Relaxed structures: Sb2SeTe2

A uniaxial stress strained a sheet of Sb2SeTe2 along a shortest lattice vector. Positive strain is tensile. The atoms and the rest of the lattice relaxed, so that the only stress is the imposed one.

A sheet of Sb2SeTe2, -1% uniaxial strain along a shortest lattice vector, relaxed in PBEsol (VASP):
5
Lattice="4.1147 0 0 -2.0574 3.6088 0 0 0 20.2452" pbc="T T F"
Te 2.057 1.179 6.492
Sb 0 2.393 8.251
Te 2.057 3.608 10.268
Sb 2.057 1.222 12.285
Se 0 2.425 13.743

A sheet of Sb2SeTe2, -0.5% uniaxial strain along a shortest lattice vector, relaxed in PBEsol (VASP):
5
Lattice="4.1355 0 0 -2.0677 3.6035 0 0 0 20.2452" pbc="T T F"
Te 2.068 1.189 6.498
Sb 0 2.396 8.254
Te -2.068 3.603 10.268
Sb 2.068 1.21 12.282
Se 0 2.412 13.737

A sheet of Sb2SeTe2, +0.5% uniaxial strain along a shortest lattice vector, relaxed in PBEsol (VASP):
5
Lattice="4.177 0 0 -2.0885 3.593 0 0 0 20.2452" pbc="T T F"
Te 2.089 1.211 6.511
Sb 0 2.402 8.261
Te 0 0 10.268
Sb 2.089 1.188 12.276
Se 0 2.385 13.723

A sheet of Sb2SeTe2, +1% uniaxial strain along a shortest lattice vector, relaxed in PBEsol (VASP):
5
Lattice="4.1978 0 0 -2.0989 3.5876 0 0 0 20.2452" pbc="T T F"
Te 2.099 1.222 6.517
Sb 0 2.406 8.264
Te 0 0.001 10.268
Sb 2.099 1.176 12.273
Se 0 2.371 13.716

A sheet of Sb2SeTe2, +1% uniaxial strain along a shortest lattice vector, other dimensions held, relaxed in PBEsol (VASP):
5
Lattice="4.1978 0 0 -2.0989 3.5994 0 0 0 20.2452" pbc="T T F"
Te 2.099 1.219 6.523
Sb 0 2.41 8.267
Te 0 0.001 10.268
Sb 2.099 1.185 12.27
Se 0 2.384 13.71
